Relaxed structures: Ta2Nb2WC5

Biaxial strain was applied to Ta2Nb2WC5 in the (0001) plane. Positive strain is tensile. Indices refer to the conventional cell of the ordered crystal (R-3m). The atoms and the rest of the lattice relaxed, so that the only stress is the imposed one.

Ta2Nb2WC5 (R-3m), relaxed in r2SCAN (VASP):
{"group": "R-3m", "cell": {"a": 3.157, "c": 38.586}, "sites": [["C", "3b", 0, 0, 0.5], ["C", "6c", 0, 0, 0.098], ["C", "6c", 0, 0, 0.3012], ["Nb", "6c", 0, 0, 0.2003], ["Ta", "6c", 0, 0, 0.3987], ["W", "3a", 0, 0, 0]]}

Ta2Nb2WC5 (R-3m), -2% biaxial strain in the (0001) plane, relaxed in PBEsol (Quantum ESPRESSO):
{"group": "R-3m", "cell": {"a": 3.067, "c": 38.91}, "sites": [["C", "3b", 0, 0, 0.5], ["C", "6c", 0, 0, 0.099], ["C", "6c", 0, 0, 0.301], ["Nb", "6c", 0, 0, 0.2004], ["Ta", "6c", 0, 0, 0.3996], ["W", "3a", 0, 0, 0]]}

Ta2Nb2WC5 (R-3m), -2% biaxial strain in the (0001) plane, relaxed in r2SCAN (VASP):
{"group": "R-3m", "cell": {"a": 3.094, "c": 39.226}, "sites": [["C", "3b", 0, 0, 0.5], ["C", "6c", 0, 0, 0.0981], ["C", "6c", 0, 0, 0.3012], ["Nb", "6c", 0, 0, 0.2006], ["Ta", "6c", 0, 0, 0.3991], ["W", "3a", 0, 0, 0]]}

Ta2Nb2WC5 (R-3m), -1% biaxial strain in the (0001) plane, relaxed in PBEsol (Quantum ESPRESSO):
{"group": "R-3m", "cell": {"a": 3.098, "c": 38.582}, "sites": [["C", "3b", 0, 0, 0.5], ["C", "6c", 0, 0, 0.0989], ["C", "6c", 0, 0, 0.301], ["Nb", "6c", 0, 0, 0.2002], ["Ta", "6c", 0, 0, 0.3994], ["W", "3a", 0, 0, 0]]}

Ta2Nb2WC5 (R-3m), -1% biaxial strain in the (0001) plane, relaxed in r2SCAN (VASP):
{"group": "R-3m", "cell": {"a": 3.126, "c": 38.903}, "sites": [["C", "3b", 0, 0, 0.5], ["C", "6c", 0, 0, 0.098], ["C", "6c", 0, 0, 0.3012], ["Nb", "6c", 0, 0, 0.2004], ["Ta", "6c", 0, 0, 0.3989], ["W", "3a", 0, 0, 0]]}

Ta2Nb2WC5 (R-3m), +1% biaxial strain in the (0001) plane, relaxed in PBEsol (Quantum ESPRESSO):
{"group": "R-3m", "cell": {"a": 3.16, "c": 37.951}, "sites": [["C", "3b", 0, 0, 0.5], ["C", "6c", 0, 0, 0.0987], ["C", "6c", 0, 0, 0.3011], ["Nb", "6c", 0, 0, 0.2001], ["Ta", "6c", 0, 0, 0.399], ["W", "3a", 0, 0, 0]]}

Ta2Nb2WC5 (R-3m), +1% biaxial strain in the (0001) plane, relaxed in r2SCAN (VASP):
{"group": "R-3m", "cell": {"a": 3.189, "c": 38.294}, "sites": [["C", "3b", 0, 0, 0.5], ["C", "6c", 0, 0, 0.0979], ["C", "6c", 0, 0, 0.3013], ["Nb", "6c", 0, 0, 0.2002], ["Ta", "6c", 0, 0, 0.3985], ["W", "3a", 0, 0, 0]]}

Ta2Nb2WC5 (R-3m), +2% biaxial strain in the (0001) plane, relaxed in PBEsol (Quantum ESPRESSO):
{"group": "R-3m", "cell": {"a": 3.192, "c": 37.671}, "sites": [["C", "3b", 0, 0, 0.5], ["C", "6c", 0, 0, 0.0987], ["C", "6c", 0, 0, 0.3011], ["Nb", "6c", 0, 0, 0.2001], ["Ta", "6c", 0, 0, 0.3989], ["W", "3a", 0, 0, 0]]}

Ta2Nb2WC5 (R-3m), +2% biaxial strain in the (0001) plane, relaxed in r2SCAN (VASP):
{"group": "R-3m", "cell": {"a": 3.22, "c": 38.014}, "sites": [["C", "3b", 0, 0, 0.5], ["C", "6c", 0, 0, 0.0979], ["C", "6c", 0, 0, 0.3013], ["Nb", "6c", 0, 0, 0.2001], ["Ta", "6c", 0, 0, 0.3984], ["W", "3a", 0, 0, 0]]}

Ta2Nb2WC5 (R-3m), +2% biaxial strain in the (0001) plane, other dimensions held, relaxed in PBEsol (Quantum ESPRESSO):
{"group": "R-3m", "cell": {"a": 3.192, "c": 38.261}, "sites": [["C", "3b", 0, 0, 0.5], ["C", "6c", 0, 0, 0.0986], ["C", "6c", 0, 0, 0.3012], ["Nb", "6c", 0, 0, 0.2001], ["Ta", "6c", 0, 0, 0.399], ["W", "3a", 0, 0, 0]]}

Ta2Nb2WC5 (R-3m), +2% biaxial strain in the (0001) plane, other dimensions held, relaxed in r2SCAN (VASP):
{"group": "R-3m", "cell": {"a": 3.22, "c": 38.589}, "sites": [["C", "3b", 0, 0, 0.5], ["C", "6c", 0, 0, 0.0978], ["C", "6c", 0, 0, 0.3013], ["Nb", "6c", 0, 0, 0.2001], ["Ta", "6c", 0, 0, 0.3984], ["W", "3a", 0, 0, 0]]}
